Mn3Zn9B5 (P-62m)

The starting structure is that of Pt9Cu3B5 (P-62m), with Cu replaced by Mn, and Pt replaced by Zn.

VASP relaxed the atoms and the lattice in PBE, with PBE PAW potentials (B, Mn_pv, Zn), a 520 eV cutoff, Gaussian smearing of 0.1 eV and 4×4×8 k-points along the computed cell's own vectors. The spins are collinear and spin–orbit coupling is left out, so no moment has an orbital part. An atom's moment is the part within a sphere round it, so the atoms' moments needn't add up to the cell's. In a test, such moments on V to Ni lay typically 0.2 to 0.4 μB from measured ordered moments. In a test, a search of spin orders like the one below ended with antiparallel spins for three in four known antiferromagnets, and with parallel ones for seven in eight ferromagnets.

Computing times, on virtual CPUs of a shared server
Method | k-points | Work | Runs | Total CPU time
PBE (VASP) | 4×4×8 | 1 cell of 17 atoms, relaxed | 4 | 68 min
A total includes any relaxation, mostly from another method's geometry, and further runs for band edges, spin states, other properties or references, whose cells and meshes can differ.

A machine-learned potential finds that the relaxed structure, once disturbed, distorts and gains about 54 meV per atom or more. The atoms moved far, or the cell changed much in shape, as it relaxed. So its bonds may not be those of the starting structure. The PBE formation energy is against the pure elements, each relaxed by the same method, and has no fitted corrections. In a test on known compounds, such values lay typically 0.05 eV per atom from measured enthalpies, and over 0.18 in one case of ten.

Net spin moment of the 17-atom cell: PBE gives 5.94 μB
Formation energy: PBE gives 0.329 eV/atom
Volume: PBE gives 11.52 Å³ per atom

In PBE the state given has parallel spins, and no gap or one of under 0.1 eV. Its spins started with sizes of 4 μB on Mn. The crystal was first relaxed from a start with parallel spins, and one other pattern of signs was then tried at that geometry. The first state is the one given. The other had antiparallel spins that don't cancel, with a net moment of 1.92 μB for this cell, and lay 66 meV per atom of Mn above it. An order that wasn't tried may lie lower. The relaxation kept the symmetry of the atoms and their starting spins. Any distortions of under 0.02 Å were then averaged out.

As the formation energy is positive, the crystal is unstable against its elements in this method.

The crystal is hexagonal, P-62m (No. 189), with a = 8.233 Å, c = 3.335 Å. These and the sites are of the conventional cell, and the computed one has 17 atoms.

Element | Site | Position | Spin moment in PBE (μB)
B | 3g | 0, 0.7625, 1/2 | −0.15
B | 2c | 1/3, 2/3, 0 | −0.09
Mn | 3f | 0, 0.6088, 0 | 2.32
Zn | 6k | 0.1751, 0.4704, 1/2 | −0.04
Zn | 3f | 0, 0.1800, 0 | −0.01